Relaxed structures: Hf4TaSe5Te5

One point defect at a time was put into Hf4TaSe5Te5: Te vacancy (site 3 of 5); Hf vacancy (site 2 of 4); F interstitial. The perfect cell has 45 atoms. Its lattice was held, and the atoms relaxed.

Hf4TaSe5Te5 (P3m1), relaxed in r2SCAN+D3(BJ):
{"group": "P3m1", "cell": {"a": 3.806, "c": 32.608}, "sites": [["Hf", "1a", 0, 0, 0.4035], ["Hf", "1a", 0, 0, 0.6046], ["Hf", "1a", 0, 0, 0.8057], ["Hf", "1a", 0, 0, 0.9915], ["Se", "1b", "1/3", "2/3", 0.2502], ["Se", "1b", "1/3", "2/3", 0.4492], ["Se", "1b", "1/3", "2/3", 0.6503], ["Se", "1b", "1/3", "2/3", 0.8514], ["Se", "1c", "2/3", "1/3", 0.9458], ["Ta", "1a", 0, 0, 0.2054], ["Te", "1b", "1/3", "2/3", 0.0482], ["Te", "1c", "2/3", "1/3", 0.151], ["Te", "1c", "2/3", "1/3", 0.3467], ["Te", "1c", "2/3", "1/3", 0.5478], ["Te", "1c", "2/3", "1/3", 0.7489]]}

Hf4TaSe5Te5 (P3m1), relaxed in rVV10:
{"group": "P3m1", "cell": {"a": 3.849, "c": 32.653}, "sites": [["Hf", "1a", 0, 0, 0.4037], ["Hf", "1a", 0, 0, 0.6047], ["Hf", "1a", 0, 0, 0.8058], ["Hf", "1a", 0, 0, 0.9911], ["Se", "1b", "1/3", "2/3", 0.2511], ["Se", "1b", "1/3", "2/3", 0.4503], ["Se", "1b", "1/3", "2/3", 0.6512], ["Se", "1b", "1/3", "2/3", 0.8522], ["Se", "1c", "2/3", "1/3", 0.9446], ["Ta", "1a", 0, 0, 0.2055], ["Te", "1b", "1/3", "2/3", 0.0489], ["Te", "1c", "2/3", "1/3", 0.15], ["Te", "1c", "2/3", "1/3", 0.3459], ["Te", "1c", "2/3", "1/3", 0.5469], ["Te", "1c", "2/3", "1/3", 0.748]]}

A neutral Te vacancy (site 3 of 5) in Hf4TaSe5Te5 (P3m1), 45-atom cell, relaxed in r2SCAN+D3(BJ) (doubtful: the cells may differ in a second way, such as a distortion that only some of them made, so their differences needn't come from the stated change):
44
Lattice="0 6.5918 0 -5.7087 -3.2959 0 0 0 32.6083" pbc="T T T"
Hf -3.74 -0.012 0.261
Hf -5.642 3.282 0.262
Hf -1.84 3.281 0.259
Se -5.644 -1.111 1.751
Se -3.74 2.184 1.752
Se -1.837 5.479 1.751
Se -3.779 -2.182 4.835
Se -5.682 1.114 4.835
Se -1.876 1.114 4.835
Hf -5.682 -3.281 6.323
Hf -3.779 0.015 6.323
Hf -1.876 3.311 6.323
Te -5.683 -1.083 8.175
Te -1.877 -1.083 8.175
Te -3.78 2.213 8.175
Se -3.819 -2.158 11.395
Se -1.915 1.138 11.395
Se -0.012 4.433 11.395
Hf -3.817 0.041 12.884
Hf -0.013 0.038 12.884
Hf -1.917 3.337 12.884
Te -1.917 -1.058 14.74
Te -3.82 2.238 14.74
Te -0.014 2.238 14.728
Se -4.047 -2.02 17.999
Se -1.774 1.27 17.996
Se -0.063 4.258 17.988
Hf -3.584 0.245 19.398
Hf -2.248 3.526 19.399
Hf -0.053 6.326 19.41
Te -1.973 -1.023 21.369
Te -3.856 2.274 21.385
Se -0.169 4.181 24.237
Se -3.861 -2.222 24.567
Se -1.871 0.913 24.578
Ta -3.995 0.295 25.886
Ta -5.453 2.83 25.868
Ta -1.979 3.153 25.87
Te -5.688 -1.24 27.544
Te -1.922 5.432 27.538
Te -3.72 2.152 27.863
Te -5.647 1.081 31.012
Te -1.831 1.08 31.021
Te -3.74 4.386 31.02

A neutral Te vacancy (site 3 of 5) in Hf4TaSe5Te5 (P3m1), 45-atom cell, relaxed in rVV10 (doubtful: the cells may differ in a second way, such as a distortion that only some of them made, so their differences needn't come from the stated change):
44
Lattice="0 6.6662 0 -5.7731 -3.3331 0 0 0 32.6534" pbc="T T T"
Hf -3.798 -0.003 0.274
Hf -5.721 3.327 0.275
Hf -1.878 3.326 0.272
Se -5.723 -1.114 1.792
Se -3.798 2.217 1.794
Se -1.873 5.549 1.792
Se -5.752 1.117 4.815
Se -1.903 1.117 4.815
Se -3.827 4.45 4.815
Hf -3.828 0.006 6.33
Hf -5.752 3.339 6.33
Hf -1.903 3.339 6.33
Te -5.753 -1.104 8.218
Te -3.829 2.229 8.218
Te -1.904 5.562 8.218
Se -3.85 -2.195 11.378
Se -1.924 1.138 11.378
Se 0 4.47 11.378
Hf -3.847 0.029 12.896
Hf -0.001 0.024 12.896
Hf -1.928 3.362 12.896
Te -1.926 -1.083 14.79
Te -3.85 2.25 14.791
Te -0.002 2.25 14.774
Se -4.075 -2.045 17.987
Se -1.782 1.287 17.985
Se -0.046 4.313 17.977
Hf -3.606 0.246 19.419
Hf -2.257 3.571 19.423
Hf -0.041 6.399 19.433
Te -1.982 -1.029 21.431
Te -3.882 2.302 21.442
Se -0.178 4.233 24.242
Se -3.911 -2.231 24.568
Se -1.893 0.928 24.577
Ta -4.038 0.311 25.913
Ta -5.517 2.878 25.891
Ta -2.019 3.19 25.915
Te -5.752 -1.236 27.613
Te -1.942 5.507 27.604
Te -3.772 2.188 27.937
Te -5.728 1.102 31.033
Te -1.865 1.101 31.044
Te -3.797 4.446 31.042

A neutral Hf vacancy (site 2 of 4) in Hf4TaSe5Te5 (P3m1), 45-atom cell, relaxed in r2SCAN+D3(BJ):
{"group": "P31m", "cell": {"a": 6.592, "c": 32.608}, "sites": [["Hf", "1a", 0, 0, 0.005], ["Hf", "1a", 0, 0, 0.402], ["Hf", "1a", 0, 0, 0.5999], ["Hf", "2b", "1/3", "2/3", 0.0048], ["Hf", "2b", "1/3", "2/3", 0.1782], ["Hf", "2b", "1/3", "2/3", 0.4018], ["Hf", "2b", "1/3", "2/3", 0.5999], ["Se", "3c", 0, 0.3338, 0.0498], ["Se", "3c", 0, 0.6667, 0.7501], ["Se", "3c", 0, 0.6667, 0.5544], ["Se", "3c", 0, 0.6676, 0.3566], ["Se", "3c", 0, 0.6751, 0.1414], ["Ta", "1a", 0, 0, 0.7948], ["Ta", "2b", "1/3", "2/3", 0.7948], ["Te", "3c", 0, 0.3333, 0.6565], ["Te", "3c", 0, 0.3334, 0.8491], ["Te", "3c", 0, 0.3338, 0.4587], ["Te", "3c", 0, 0.4568, 0.2506], ["Te", "3c", 0, 0.6669, 0.9478]]}

A neutral Hf vacancy (site 2 of 4) in Hf4TaSe5Te5 (P3m1), 45-atom cell, relaxed in rVV10:
{"group": "P31m", "cell": {"a": 6.666, "c": 32.653}, "sites": [["Hf", "1a", 0, 0, 0.0056], ["Hf", "1a", 0, 0, 0.4014], ["Hf", "1a", 0, 0, 0.5995], ["Hf", "2b", "1/3", "2/3", 0.0053], ["Hf", "2b", "1/3", "2/3", 0.1784], ["Hf", "2b", "1/3", "2/3", 0.4013], ["Hf", "2b", "1/3", "2/3", 0.5995], ["Se", "3c", 0, 0.334, 0.0511], ["Se", "3c", 0, 0.6667, 0.5532], ["Se", "3c", 0, 0.6667, 0.7491], ["Se", "3c", 0, 0.6676, 0.3553], ["Se", "3c", 0, 0.6787, 0.1415], ["Ta", "1a", 0, 0, 0.7947], ["Ta", "2b", "1/3", "2/3", 0.7946], ["Te", "3c", 0, 0.3333, 0.6572], ["Te", "3c", 0, 0.3334, 0.85], ["Te", "3c", 0, 0.3338, 0.4591], ["Te", "3c", 0, 0.4546, 0.2517], ["Te", "3c", 0, 0.6671, 0.9474]]}

A neutral F interstitial in Hf4TaSe5Te5 (P3m1), 45-atom cell, relaxed in r2SCAN+D3(BJ):
46
Lattice="0 6.5918 0 -5.7087 -3.2959 0 0 0 32.6083" pbc="T T T"
Hf -5.634 -3.25 0.018
Hf -1.825 3.336 0.017
Hf -3.734 0.04 0.734
Se -0.208 2.076 1.617
Se -3.729 2.559 1.612
Se -1.551 5.378 1.612
F -3.742 0.036 2.686
Se -5.699 1.118 4.872
Se -1.867 1.119 4.874
Se -3.784 4.393 4.872
Hf -5.687 -3.284 6.349
Hf -3.784 0.012 6.321
Hf -1.881 3.308 6.349
Te -5.68 -1.082 8.202
Te -1.891 -1.082 8.202
Te -3.785 2.199 8.202
Se -3.825 -2.208 11.391
Se -1.922 1.089 11.391
Se -0.019 4.385 11.391
Hf -3.825 -0.01 12.875
Hf -0.019 -0.01 12.875
Hf -1.922 3.286 12.875
Te -1.924 -1.11 14.727
Te -3.827 2.186 14.727
Te -0.021 2.186 14.727
Se -3.867 -2.231 17.905
Se -1.966 1.063 17.903
Se -0.061 4.359 17.905
Hf -3.867 -0.034 19.396
Hf -0.063 -0.033 19.392
Hf -1.963 3.259 19.392
Te -3.873 2.165 21.241
Te -0.06 2.163 21.246
Te -1.965 5.452 21.241
Se -2.091 0.989 24.186
Se -3.789 4.315 24.466
Se -0.061 4.45 24.466
Ta -3.867 -0.035 25.798
Ta -0.177 0.366 25.773
Ta -1.675 2.959 25.772
Te -3.844 2.234 27.465
Te -1.89 5.442 27.465
Te -5.656 -1.068 27.754
Te -3.721 -1.984 30.933
Te -5.481 1.064 30.933
Te -1.969 1.059 30.911

A neutral F interstitial in Hf4TaSe5Te5 (P3m1), 45-atom cell, relaxed in rVV10:
46
Lattice="0 6.6662 0 -5.7731 -3.3331 0 0 0 32.6534" pbc="T T T"
Hf -5.707 -3.294 0.025
Hf -1.854 3.365 0.025
Hf -3.787 0.031 0.75
Se -0.223 2.089 1.659
Se -3.78 2.582 1.653
Se -1.575 5.429 1.653
F -3.795 0.027 2.736
Se -1.891 1.129 4.853
Se -3.834 4.432 4.851
Se -0.002 4.461 4.85
Hf -3.834 0.007 6.319
Hf -5.758 3.34 6.357
Hf -1.91 3.341 6.357
Te -5.749 -1.098 8.243
Te -1.922 -1.098 8.243
Te -3.835 2.216 8.243
Se -3.865 -2.229 11.373
Se -1.941 1.104 11.373
Se -0.017 4.437 11.373
Hf -3.865 -0.007 12.887
Hf -0.017 -0.007 12.886
Hf -1.941 3.326 12.886
Te -1.942 -1.119 14.773
Te -3.867 2.214 14.773
Te -0.018 2.214 14.773
Se -3.9 -2.248 17.891
Se -1.978 1.084 17.889
Se -0.051 4.418 17.891
Hf -3.9 -0.026 19.411
Hf -0.054 -0.023 19.406
Hf -1.974 3.303 19.406
Te -3.907 2.199 21.291
Te -0.049 2.197 21.298
Te -1.976 5.521 21.291
Se -2.117 1 24.195
Se -3.818 4.357 24.471
Se -0.059 4.513 24.471
Ta -3.928 -0.046 25.847
Ta -0.17 0.375 25.797
Ta -1.684 2.999 25.798
Te -3.874 2.265 27.535
Te -1.9 5.511 27.535
Te -5.72 -1.081 27.833
Te -1.996 1.065 30.929
Te -3.77 -2.02 30.957
Te -5.555 1.072 30.957
